BaSrCa2P2O (I4mm)

BaSrCa2P2O was modelled from BaSrCa2Sb2O (I4mm) by replacing Sb by Bi, then replacing Bi by P.

r2SCAN: meta-GGA DFT (VASP), gave the structure
HSE06: hybrid DFT (VASP), at the r2SCAN geometry
PBEsol: plane-wave DFT (VASP), relaxed for itself

Computing times, on virtual CPUs of a shared Intel Xeon server
Method | k-points | One run
r2SCAN (VASP) | 6×6×6 | not given
PBEsol (VASP) | 6×6×6 | not given
mBJ (VASP) | 6×6×6 | not given
TASK (GPAW) | 6×6×6 | 14 min on 4 CPUs
DD-RSH-CAM (VASP) | 3×3×3 | not given
HSE06 (VASP) | 3×3×3 | not given
One run is the wall time to compute the 7-atom cell from scratch, at fixed geometry with those k-points, plus any analysis of its bands, orbitals and charges, which differs between methods. One run of DD-RSH-CAM (VASP) leaves out the run for its permittivity.

The formation energy's elemental references include orthorhombic P.

Property | Method and value
Band gap (eV) | r2SCAN gives 1.14, HSE06 gives 1.53, PBEsol gives 0.67
Formation energy (eV/atom) | r2SCAN gives −1.915, PBEsol gives −1.732
Volume per atom (Å³) | r2SCAN gives 24.76, PBEsol gives 23.98
Bulk modulus (GPa) | r2SCAN gives 56, PBEsol gives 57
Harmonic-mean electron mass (m_e) | r2SCAN gives 0.278, PBEsol gives 0.209
Harmonic-mean hole mass (m_e) | r2SCAN gives 0.36, PBEsol gives 0.28

In r2SCAN the gap is direct; the valence edge is mainly P p; the conduction edge is mainly Ba d and Sr d.

At 0 K, PBEsol finds no imaginary vibration at the zone centre, though the machine-learned potential MACE-MPA-0+D3(BJ) finds it unstable, with imaginary vibration in a supercell of 56 atoms (down to 38i cm⁻¹).

The crystal is tetragonal, I4mm (No. 107), with a = 4.613 Å, c = 16.288 Å. Its sites are O 2a (0, 0, 0.8204); Ca 4b (0, 1/2, 0.3276); Sr 2a (0, 0, 0.6618); P 2a (0, 0, 0.4560), 2a (0, 0, 0.2015); Ba 2a (0, 0, 0.0033). Sr has 1 O at 2.58 and 5 P at 3.33 to 3.35 Å.